Relaxed structures: Hf5Fe4Al

In Hf5Fe4Al, one Hf atom in 20 (site 1 of 3) was replaced by Ti or Zr. All runs used one cell of 40 atoms, in which the atoms and the lattice relaxed.

Ti substituting for Hf (site 1 of 3) in Hf5Fe4Al (P4/mmm), 1 in 20, spin-polarized, relaxed in PBEsol:
{"group": "I4/mmm", "cell": {"a": 6.195, "c": 32.248}, "sites": [["Al", "8f", 0.25, 0.25, 0.25], ["Fe", "16m", 0.2468, 0.2468, 0.0469], ["Fe", "16m", 0.2499, 0.2499, 0.3561], ["Hf", "2b", 0, 0, 0.5], ["Hf", "4c", 0, 0.5, 0], ["Hf", "4e", 0, 0, 0.0945], ["Hf", "4e", 0, 0, 0.1906], ["Hf", "4e", 0, 0, 0.3092], ["Hf", "4e", 0, 0, 0.4046], ["Hf", "8g", 0, 0.5, 0.0954], ["Hf", "8g", 0, 0.5, 0.1908], ["Ti", "2a", 0, 0, 0]]}

Zr substituting for Hf (site 1 of 3) in Hf5Fe4Al (P4/mmm), 1 in 20, spin-polarized, relaxed in PBEsol:
{"group": "I4/mmm", "cell": {"a": 6.237, "c": 32.111}, "sites": [["Al", "8f", 0.25, 0.25, 0.25], ["Fe", "16m", 0.2495, 0.2495, 0.4516], ["Fe", "16m", 0.25, 0.25, 0.1455], ["Hf", "2b", 0, 0, 0.5], ["Hf", "4c", 0, 0.5, 0], ["Hf", "4e", 0, 0, 0.0965], ["Hf", "4e", 0, 0, 0.1917], ["Hf", "4e", 0, 0, 0.3084], ["Hf", "4e", 0, 0, 0.4038], ["Hf", "8g", 0, 0.5, 0.0962], ["Hf", "8g", 0, 0.5, 0.1916], ["Zr", "2a", 0, 0, 0]]}
